Relaxed structures: TiGaSi

Hydrostatic pressure was applied to TiGaSi. The atoms and the lattice relaxed at each pressure.

TiGaSi (Cmcm), relaxed in optB86b-vdW (VASP):
{"group": "Cmcm", "cell": {"a": 3.651, "b": 13.6, "c": 3.624}, "sites": [["Ga", "4c", 0, 0.2472, 0.75], ["Si", "4c", 0, 0.4373, 0.25], ["Ti", "4c", 0, 0.0918, 0.25]]}

TiGaSi (Cmcm), relaxed in SCAN+rVV10 (VASP):
{"group": "Cmcm", "cell": {"a": 3.638, "b": 13.546, "c": 3.597}, "sites": [["Ga", "4c", 0, 0.2478, 0.75], ["Si", "4c", 0, 0.4373, 0.25], ["Ti", "4c", 0, 0.0924, 0.25]]}

TiGaSi (Cmcm), at 3 GPa, relaxed in r2SCAN (our DFT code):
{"group": "Cmcm", "cell": {"a": 3.624, "b": 13.442, "c": 3.597}, "sites": [["Ga", "4c", 0, 0.2473, 0.75], ["Si", "4c", 0, 0.4376, 0.25], ["Ti", "4c", 0, 0.0915, 0.25]]}

TiGaSi (Cmcm), at 3 GPa, relaxed in PBEsol (our DFT code):
{"group": "Cmcm", "cell": {"a": 3.607, "b": 13.327, "c": 3.583}, "sites": [["Ga", "4c", 0, 0.2475, 0.75], ["Si", "4c", 0, 0.4363, 0.25], ["Ti", "4c", 0, 0.0914, 0.25]]}

TiGaSi (Cmcm), at 3 GPa, relaxed in HISS (our DFT code):
{"group": "Cmcm", "cell": {"a": 3.633, "b": 13.231, "c": 3.572}, "sites": [["Ga", "4c", 0, 0.247, 0.75], ["Si", "4c", 0, 0.4357, 0.25], ["Ti", "4c", 0, 0.0895, 0.25]]}

TiGaSi (Cmcm), at 3 GPa, relaxed in HSE06 (our DFT code):
{"group": "Cmcm", "cell": {"a": 3.645, "b": 13.315, "c": 3.591}, "sites": [["Ga", "4c", 0, 0.2471, 0.75], ["Si", "4c", 0, 0.436, 0.25], ["Ti", "4c", 0, 0.0897, 0.25]]}

TiGaSi (Cmcm), at 3 GPa, relaxed in LDA (CP2K):
{"group": "Cmcm", "cell": {"a": 3.571, "b": 13.293, "c": 3.549}, "sites": [["Ga", "4c", 0, 0.247, 0.75], ["Si", "4c", 0, 0.4369, 0.25], ["Ti", "4c", 0, 0.0923, 0.25]]}

TiGaSi (Cmcm), at 6 GPa, relaxed in r2SCAN (our DFT code):
{"group": "Cmcm", "cell": {"a": 3.604, "b": 13.309, "c": 3.577}, "sites": [["Ga", "4c", 0, 0.2475, 0.25], ["Si", "4c", 0, 0.437, 0.75], ["Ti", "4c", 0, 0.0914, 0.75]]}

TiGaSi (Cmcm), at 6 GPa, relaxed in PBEsol (our DFT code):
{"group": "Cmcm", "cell": {"a": 3.588, "b": 13.202, "c": 3.562}, "sites": [["Ga", "4c", 0, 0.2477, 0.75], ["Si", "4c", 0, 0.4357, 0.25], ["Ti", "4c", 0, 0.0913, 0.25]]}

TiGaSi (Cmcm), at 6 GPa, relaxed in HISS (our DFT code):
{"group": "Cmcm", "cell": {"a": 3.614, "b": 13.122, "c": 3.552}, "sites": [["Ga", "4c", 0, 0.2472, 0.75], ["Si", "4c", 0, 0.4352, 0.25], ["Ti", "4c", 0, 0.0895, 0.25]]}

TiGaSi (Cmcm), at 6 GPa, relaxed in HSE06 (our DFT code):
{"group": "Cmcm", "cell": {"a": 3.625, "b": 13.197, "c": 3.569}, "sites": [["Ga", "4c", 0, 0.2474, 0.75], ["Si", "4c", 0, 0.4354, 0.25], ["Ti", "4c", 0, 0.0897, 0.25]]}

TiGaSi (Cmcm), at 6 GPa, relaxed in LDA (CP2K):
{"group": "Cmcm", "cell": {"a": 3.552, "b": 13.172, "c": 3.53}, "sites": [["Ga", "4c", 0, 0.2472, 0.25], ["Si", "4c", 0, 0.4363, 0.75], ["Ti", "4c", 0, 0.0921, 0.75]]}

TiGaSi (Cmcm), at 9 GPa, relaxed in r2SCAN (our DFT code):
{"group": "Cmcm", "cell": {"a": 3.586, "b": 13.19, "c": 3.557}, "sites": [["Ga", "4c", 0, 0.2477, 0.75], ["Si", "4c", 0, 0.4364, 0.25], ["Ti", "4c", 0, 0.0912, 0.25]]}

TiGaSi (Cmcm), at 9 GPa, relaxed in PBEsol (our DFT code):
{"group": "Cmcm", "cell": {"a": 3.569, "b": 13.089, "c": 3.543}, "sites": [["Ga", "4c", 0, 0.2479, 0.25], ["Si", "4c", 0, 0.4352, 0.75], ["Ti", "4c", 0, 0.0911, 0.75]]}

TiGaSi (Cmcm), at 9 GPa, relaxed in HISS (our DFT code):
{"group": "Cmcm", "cell": {"a": 3.595, "b": 13.024, "c": 3.534}, "sites": [["Ga", "4c", 0, 0.2475, 0.25], ["Si", "4c", 0, 0.4348, 0.75], ["Ti", "4c", 0, 0.0895, 0.75]]}

TiGaSi (Cmcm), at 9 GPa, relaxed in HSE06 (our DFT code):
{"group": "Cmcm", "cell": {"a": 3.605, "b": 13.094, "c": 3.55}, "sites": [["Ga", "4c", 0, 0.2476, 0.25], ["Si", "4c", 0, 0.435, 0.75], ["Ti", "4c", 0, 0.0896, 0.75]]}

TiGaSi (Cmcm), at 9 GPa, relaxed in LDA (CP2K):
{"group": "Cmcm", "cell": {"a": 3.536, "b": 13.062, "c": 3.513}, "sites": [["Ga", "4c", 0, 0.2474, 0.25], ["Si", "4c", 0, 0.4359, 0.75], ["Ti", "4c", 0, 0.092, 0.75]]}

TiGaSi (Cmcm), at 12 GPa, relaxed in r2SCAN (our DFT code):
{"group": "Cmcm", "cell": {"a": 3.569, "b": 13.082, "c": 3.54}, "sites": [["Ga", "4c", 0, 0.2478, 0.25], ["Si", "4c", 0, 0.4358, 0.75], ["Ti", "4c", 0, 0.0911, 0.75]]}

TiGaSi (Cmcm), at 12 GPa, relaxed in PBEsol (our DFT code):
{"group": "Cmcm", "cell": {"a": 3.552, "b": 12.986, "c": 3.526}, "sites": [["Ga", "4c", 0, 0.248, 0.25], ["Si", "4c", 0, 0.4347, 0.75], ["Ti", "4c", 0, 0.091, 0.75]]}

TiGaSi (Cmcm), at 12 GPa, relaxed in optB86b-vdW (VASP):
{"group": "Cmcm", "cell": {"a": 3.571, "b": 13.085, "c": 3.541}, "sites": [["Ga", "4c", 0, 0.2479, 0.25], ["Si", "4c", 0, 0.4351, 0.75], ["Ti", "4c", 0, 0.0912, 0.75]]}

TiGaSi (Cmcm), at 12 GPa, relaxed in SCAN+rVV10 (VASP):
{"group": "Cmcm", "cell": {"a": 3.559, "b": 13.052, "c": 3.53}, "sites": [["Ga", "4c", 0, 0.2473, 0.25], ["Si", "4c", 0, 0.4351, 0.75], ["Ti", "4c", 0, 0.0911, 0.75]]}

TiGaSi (Cmcm), at 12 GPa, relaxed in HISS (our DFT code):
{"group": "Cmcm", "cell": {"a": 3.577, "b": 12.936, "c": 3.517}, "sites": [["Ga", "4c", 0, 0.2476, 0.25], ["Si", "4c", 0, 0.4344, 0.75], ["Ti", "4c", 0, 0.0895, 0.75]]}

TiGaSi (Cmcm), at 12 GPa, relaxed in HSE06 (our DFT code):
{"group": "Cmcm", "cell": {"a": 3.586, "b": 13.0, "c": 3.533}, "sites": [["Ga", "4c", 0, 0.2477, 0.75], ["Si", "4c", 0, 0.4346, 0.25], ["Ti", "4c", 0, 0.0896, 0.25]]}

TiGaSi (Cmcm), at 12 GPa, relaxed in LDA (CP2K):
{"group": "Cmcm", "cell": {"a": 3.52, "b": 12.961, "c": 3.496}, "sites": [["Ga", "4c", 0, 0.2476, 0.75], ["Si", "4c", 0, 0.4354, 0.25], ["Ti", "4c", 0, 0.0918, 0.25]]}
